Relaxed structures: YScRhPt

One point defect at a time was put into YScRhPt: Sc vacancy; Sc-on-Y antisite; Pt-on-Rh antisite. The perfect cell has 32 atoms. Its lattice was held, and the atoms relaxed.

A neutral Sc vacancy in YScRhPt (P4mm), 32-atom cell, relaxed in r2SCAN:
{"group": "I4mm", "cell": {"a": 9.459, "c": 13.456}, "sites": [["Pt", "8d", 0, 0.241, 0.8612], ["Pt", "8d", 0, 0.2593, 0.3638], ["Rh", "8d", 0, 0.2473, 0.6322], ["Rh", "8d", 0, 0.2612, 0.133], ["Sc", "2a", 0, 0, 0.7426], ["Sc", "4b", 0, 0.5, 0.2457], ["Sc", "8c", 0.2445, 0.2445, 0.2457], ["Y", "2a", 0, 0, 0.0196], ["Y", "2a", 0, 0, 0.4832], ["Y", "4b", 0, 0.5, 0.498], ["Y", "8c", 0.2497, 0.2497, 0.9987]]}

A neutral Sc vacancy in YScRhPt (P4mm), 32-atom cell, relaxed in PBEsol:
{"group": "I4mm", "cell": {"a": 9.38, "c": 13.337}, "sites": [["Pt", "8d", 0, 0.2411, 0.8617], ["Pt", "8d", 0, 0.2568, 0.3634], ["Rh", "8d", 0, 0.2476, 0.6322], ["Rh", "8d", 0, 0.2612, 0.1326], ["Sc", "2a", 0, 0, 0.7428], ["Sc", "4b", 0, 0.5, 0.2459], ["Sc", "8c", 0.2448, 0.2448, 0.2454], ["Y", "2a", 0, 0, 0.0198], ["Y", "2a", 0, 0, 0.4856], ["Y", "4b", 0, 0.5, 0.4976], ["Y", "8c", 0.2498, 0.2498, 0.9986]]}

A neutral Sc-on-Y antisite in YScRhPt (P4mm), 32-atom cell, relaxed in r2SCAN:
{"group": "I4mm", "cell": {"a": 9.459, "c": 13.456}, "sites": [["Pt", "8d", 0, 0.243, 0.8653], ["Pt", "8d", 0, 0.2499, 0.3607], ["Rh", "8d", 0, 0.2455, 0.1298], ["Rh", "8d", 0, 0.2513, 0.6342], ["Sc", "2a", 0, 0, 0.2423], ["Sc", "2a", 0, 0, 0.7465], ["Sc", "2a", 0, 0, 0.9994], ["Sc", "4b", 0, 0.5, 0.2463], ["Sc", "8c", 0.2499, 0.2499, 0.2458], ["Y", "2a", 0, 0, 0.4989], ["Y", "4b", 0, 0.5, 0.4988], ["Y", "8c", 0.2482, 0.2482, 0.9992]]}

A neutral Sc-on-Y antisite in YScRhPt (P4mm), 32-atom cell, relaxed in PBEsol:
{"group": "I4mm", "cell": {"a": 9.38, "c": 13.337}, "sites": [["Pt", "8d", 0, 0.243, 0.8654], ["Pt", "8d", 0, 0.2498, 0.361], ["Rh", "8d", 0, 0.2456, 0.1295], ["Rh", "8d", 0, 0.2514, 0.634], ["Sc", "2a", 0, 0, 0.2423], ["Sc", "2a", 0, 0, 0.7462], ["Sc", "2a", 0, 0, 0.9996], ["Sc", "4b", 0, 0.5, 0.2461], ["Sc", "8c", 0.25, 0.25, 0.2456], ["Y", "2a", 0, 0, 0.4992], ["Y", "4b", 0, 0.5, 0.4989], ["Y", "8c", 0.2484, 0.2484, 0.9994]]}

A neutral Pt-on-Rh antisite in YScRhPt (P4mm), 32-atom cell, relaxed in r2SCAN:
{"group": "I4mm", "cell": {"a": 9.459, "c": 13.456}, "sites": [["Pt", "2a", 0, 0, 0.1354], ["Pt", "2a", 0, 0, 0.3633], ["Pt", "2a", 0, 0, 0.859], ["Pt", "4b", 0, 0.5, 0.3623], ["Pt", "8c", 0.2499, 0.2499, 0.8618], ["Rh", "2a", 0, 0, 0.6317], ["Rh", "4b", 0, 0.5, 0.1329], ["Rh", "8c", 0.2494, 0.2494, 0.6332], ["Sc", "8d", 0, 0.2498, 0.745], ["Sc", "8d", 0, 0.2524, 0.2463], ["Y", "8d", 0, 0.2501, 0.4994], ["Y", "8d", 0, 0.2501, 0.9986]]}

A neutral Pt-on-Rh antisite in YScRhPt (P4mm), 32-atom cell, relaxed in PBEsol:
{"group": "I4mm", "cell": {"a": 9.38, "c": 13.337}, "sites": [["Pt", "2a", 0, 0, 0.1352], ["Pt", "2a", 0, 0, 0.3633], ["Pt", "2a", 0, 0, 0.8595], ["Pt", "4b", 0, 0.5, 0.3625], ["Pt", "8c", 0.2499, 0.2499, 0.8621], ["Rh", "2a", 0, 0, 0.6316], ["Rh", "4b", 0, 0.5, 0.1325], ["Rh", "8c", 0.2495, 0.2495, 0.6328], ["Sc", "8d", 0, 0.2498, 0.7449], ["Sc", "8d", 0, 0.2524, 0.2462], ["Y", "8d", 0, 0.25, 0.4996], ["Y", "8d", 0, 0.2502, 0.9988]]}
